Relaxed structures: Ga5AlP5As

In Ga5AlP5As, one P atom in 10 (site 4 of 5) was replaced by N, O or S. All runs used one cell of 24 atoms, in which the atoms and the lattice relaxed.

N substituting for P (site 4 of 5) in Ga5AlP5As (P1), 1 in 10, relaxed in r2SCAN:
24
Lattice="0.0032 7.6471 0.0035 -2.2097 3.8256 6.3612 9.913 -1.9076 -0.0138" pbc="T T T"
P 3.302 5.739 0.778
P 3.288 1.91 1.079
P 0.004 3.833 1.133
P 6.624 3.83 1.129
P 6.66 -0.003 1.179
P 0.02 7.634 1.174
Al 5.427 5.737 1.844
Al 5.491 1.914 1.919
Ga 2.227 3.849 1.922
Ga 2.233 7.624 1.94
Ga 8.913 0.007 2.007
Ga 8.834 3.82 1.977
Ga 5.288 5.754 4.338
Ga 5.458 1.896 4.39
Ga -1.081 5.747 4.403
Ga 2.112 3.641 4.468
Ga 2.091 7.845 4.468
Ga -0.749 9.559 4.469
As 7.763 1.86 5.23
P 1.108 5.745 5.248
As 7.673 5.804 5.177
P 4.368 3.782 5.33
P 4.312 7.696 5.299
N 1.11 9.56 5.31

N substituting for P (site 4 of 5) in Ga5AlP5As (P1), 1 in 10, relaxed in PBEsol:
24
Lattice="0.0025 7.6174 0.0048 -2.207 3.812 6.3525 9.8862 -1.9011 -0.0186" pbc="T T T"
P 3.293 5.717 0.77
P 3.275 1.903 1.073
P 0.01 3.821 1.127
P 6.61 3.815 1.13
P 6.647 -0.002 1.178
P 0.024 7.604 1.18
Al 5.408 5.715 1.843
Al 5.472 1.908 1.918
Ga 2.229 3.842 1.921
Ga 2.237 7.587 1.942
Ga 8.89 0.01 1.999
Ga 8.811 3.802 1.973
Ga 5.253 5.73 4.331
Ga 5.439 1.886 4.384
Ga -1.08 5.727 4.398
Ga 2.099 3.616 4.46
Ga 2.076 7.824 4.461
Ga -0.743 9.523 4.458
As 7.739 1.847 5.219
P 1.108 5.722 5.232
As 7.639 5.788 5.155
P 4.349 3.763 5.323
P 4.29 7.668 5.292
N 1.105 9.523 5.298

O substituting for P (site 4 of 5) in Ga5AlP5As (P1), 1 in 10, spin-polarized, relaxed in r2SCAN:
24
Lattice="0.0057 7.6397 0.0033 -2.2098 3.8209 6.51 9.891 -1.9025 -0.0229" pbc="T T T"
P 6.601 -0.003 1.135
P 3.267 1.911 1.095
P 6.596 3.83 1.144
P 0.01 3.83 1.175
P 0.019 7.626 1.17
P 3.268 5.735 1.325
Ga 8.826 0.003 1.963
Al 5.466 1.911 1.96
Ga 2.198 3.805 2.043
Ga 8.811 3.828 2.019
Al 5.482 5.735 1.999
Ga 2.196 7.659 2.051
Ga -0.771 9.546 4.434
Ga 5.467 1.882 4.479
Ga 2.093 3.62 4.512
Ga -1.07 5.744 4.499
Ga 5.34 5.763 4.517
Ga 2.078 7.85 4.516
O 1.127 9.554 4.899
As 7.778 1.85 5.346
P 4.343 3.765 5.426
P 1.109 5.739 5.388
As 7.716 5.811 5.351
P 4.291 7.705 5.439

O substituting for P (site 4 of 5) in Ga5AlP5As (P1), 1 in 10, spin-polarized, relaxed in PBEsol:
24
Lattice="0.0055 7.5737 0.0026 -2.2191 3.7874 6.4996 9.89 -1.8863 -0.0371" pbc="T T T"
P 6.592 -0.014 1.126
P 3.261 1.89 1.091
P 6.591 3.807 1.14
P 0.014 3.791 1.197
P 3.25 5.678 1.165
P 0.029 7.559 1.185
Ga 8.8 -0.005 1.963
Al 5.456 1.894 1.953
Ga 2.218 3.801 2.03
Ga 8.791 3.795 2.016
Al 5.416 5.685 1.99
Ga 2.219 7.555 2.039
Ga -0.759 9.46 4.433
Ga 5.454 1.864 4.466
Ga 2.103 3.606 4.495
Ga -1.062 5.7 4.497
Ga 5.341 5.718 4.491
Ga 2.083 7.774 4.496
O 1.137 9.482 4.894
As 7.755 1.825 5.342
P 4.339 3.74 5.412
P 1.114 5.691 5.375
As 7.694 5.769 5.356
P 4.279 7.633 5.43

S substituting for P (site 4 of 5) in Ga5AlP5As (P1), 1 in 10, relaxed in r2SCAN:
24
Lattice="-0.001 7.7312 0.0049 -2.2307 3.87 6.5202 10.0318 -1.9341 -0.0029" pbc="T T T"
P 6.688 -0.003 1.117
P 3.326 1.945 1.111
P 6.689 3.875 1.134
P 0.016 3.878 1.216
P 0.005 7.733 1.192
P 3.318 5.821 1.324
Al 5.559 1.934 1.949
Ga 8.92 0.004 1.976
Ga 2.237 3.875 2.037
Ga 8.923 3.873 2.028
Al 5.561 5.805 1.998
Ga 2.224 7.754 2.031
Ga -1.096 9.655 4.424
Ga 5.505 1.922 4.479
Ga 2.263 3.886 4.478
Ga -1.064 5.806 4.494
Ga 5.509 5.8 4.502
Ga 2.262 7.69 4.472
S 1.131 9.646 5.268
As 7.81 1.924 5.379
P 4.446 3.851 5.414
P 1.125 5.791 5.402
As 7.806 5.804 5.413
P 4.438 7.736 5.426

S substituting for P (site 4 of 5) in Ga5AlP5As (P1), 1 in 10, relaxed in PBEsol:
24
Lattice="0.001 7.7128 -0.0019 -2.2302 3.8545 6.4941 9.993 -1.9268 -0.0151" pbc="T T T"
P 6.655 -0.005 1.112
P 3.305 1.927 1.101
P 6.656 3.864 1.122
P -0.003 3.862 1.212
P 3.282 5.785 1.236
P -0.006 7.709 1.189
Al 5.531 1.929 1.941
Ga 8.881 -0.001 1.967
Ga 2.213 3.842 2.014
Ga 8.877 3.863 2.007
Al 5.523 5.787 1.97
Ga 2.207 7.727 2.009
Ga 2.262 7.665 4.447
Ga -1.078 9.631 4.412
Ga 5.48 1.919 4.451
Ga 2.271 3.901 4.45
Ga -1.059 5.788 4.465
Ga 5.478 5.793 4.465
As 7.78 1.921 5.342
S 1.147 9.641 5.303
P 4.442 3.847 5.384
P 1.12 5.782 5.367
As 7.776 5.789 5.368
P 4.427 7.721 5.391
